Relaxed structures: BaAlBO3F2

Hydrostatic pressure was applied to BaAlBO3F2. The atoms and the lattice relaxed at each pressure.

BaAlBO3F2 (P63/m), relaxed in HSE06 (VASP):
{"group": "P6_3/m", "cell": {"a": 4.889, "c": 9.465}, "sites": [["Al", "2c", "1/3", "2/3", 0.25], ["B", "2d", "1/3", "2/3", 0.75], ["Ba", "2b", 0, 0, 0], ["F", "4f", "1/3", "2/3", 0.0554], ["O", "6h", 0.0553, 0.6712, 0.75]]}

BaAlBO3F2 (P63/m), relaxed in PBEsol (Quantum ESPRESSO):
{"group": "P6_3/m", "cell": {"a": 4.878, "c": 9.337}, "sites": [["Al", "2c", "1/3", "2/3", 0.25], ["B", "2d", "1/3", "2/3", 0.75], ["Ba", "2b", 0, 0, 0], ["F", "4f", "1/3", "2/3", 0.0524], ["O", "6h", 0.0566, 0.6777, 0.75]]}

BaAlBO3F2 (P63/m), at 4 GPa, relaxed in HSE06 (VASP):
{"group": "P6_3/m", "cell": {"a": 4.838, "c": 9.188}, "sites": [["Al", "2c", "1/3", "2/3", 0.25], ["B", "2d", "1/3", "2/3", 0.75], ["Ba", "2b", 0, 0, 0], ["F", "4f", "1/3", "2/3", 0.0507], ["O", "6h", 0.0559, 0.6764, 0.75]]}

BaAlBO3F2 (P63/m), at 4 GPa, relaxed in PBEsol (Quantum ESPRESSO):
{"group": "P6_3/m", "cell": {"a": 4.828, "c": 9.087}, "sites": [["Al", "2c", "1/3", "2/3", 0.25], ["B", "2d", "1/3", "2/3", 0.75], ["Ba", "2b", 0, 0, 0], ["F", "4f", "1/3", "2/3", 0.0479], ["O", "6h", 0.057, 0.6823, 0.75]]}

BaAlBO3F2 (P63/m), at 4 GPa, relaxed in r2SCAN (VASP):
{"group": "P6_3/m", "cell": {"a": 4.84, "c": 9.105}, "sites": [["Al", "2c", "1/3", "2/3", 0.25], ["B", "2d", "1/3", "2/3", 0.75], ["Ba", "2b", 0, 0, 0], ["F", "4f", "1/3", "2/3", 0.0488], ["O", "6h", 0.0553, 0.6765, 0.75]]}

BaAlBO3F2 (P63/m), at 8 GPa, relaxed in HSE06 (VASP):
{"group": "P6_3/m", "cell": {"a": 4.795, "c": 8.984}, "sites": [["Al", "2c", "1/3", "2/3", 0.25], ["B", "2d", "1/3", "2/3", 0.75], ["Ba", "2b", 0, 0, 0], ["F", "4f", "1/3", "2/3", 0.0471], ["O", "6h", 0.0562, 0.6803, 0.75]]}

BaAlBO3F2 (P63/m), at 8 GPa, relaxed in PBEsol (Quantum ESPRESSO):
{"group": "P6_3/m", "cell": {"a": 4.786, "c": 8.907}, "sites": [["Al", "2c", "1/3", "2/3", 0.25], ["B", "2d", "1/3", "2/3", 0.75], ["Ba", "2b", 0, 0, 0], ["F", "4f", "1/3", "2/3", 0.0446], ["O", "6h", 0.0572, 0.6857, 0.75]]}

BaAlBO3F2 (P63/m), at 8 GPa, relaxed in r2SCAN (VASP):
{"group": "P6_3/m", "cell": {"a": 4.798, "c": 8.927}, "sites": [["Al", "2c", "1/3", "2/3", 0.25], ["B", "2d", "1/3", "2/3", 0.75], ["Ba", "2b", 0, 0, 0], ["F", "4f", "1/3", "2/3", 0.0456], ["O", "6h", 0.0556, 0.68, 0.75]]}

BaAlBO3F2 (P63/m), at 12 GPa, relaxed in HSE06 (VASP):
{"group": "P6_3/m", "cell": {"a": 4.758, "c": 8.827}, "sites": [["Al", "2c", "1/3", "2/3", 0.25], ["B", "2d", "1/3", "2/3", 0.75], ["Ba", "2b", 0, 0, 0], ["F", "4f", "1/3", "2/3", 0.0442], ["O", "6h", 0.0564, 0.6834, 0.75]]}

BaAlBO3F2 (P63/m), at 12 GPa, relaxed in PBEsol (Quantum ESPRESSO):
{"group": "P6_3/m", "cell": {"a": 4.75, "c": 8.766}, "sites": [["Al", "2c", "1/3", "2/3", 0.25], ["B", "2d", "1/3", "2/3", 0.75], ["Ba", "2b", 0, 0, 0], ["F", "4f", "1/3", "2/3", 0.0419], ["O", "6h", 0.0573, 0.6884, 0.75]]}

BaAlBO3F2 (P63/m), at 12 GPa, relaxed in r2SCAN (VASP):
{"group": "P6_3/m", "cell": {"a": 4.762, "c": 8.786}, "sites": [["Al", "2c", "1/3", "2/3", 0.25], ["B", "2d", "1/3", "2/3", 0.75], ["Ba", "2b", 0, 0, 0], ["F", "4f", "1/3", "2/3", 0.043], ["O", "6h", 0.0558, 0.6829, 0.75]]}
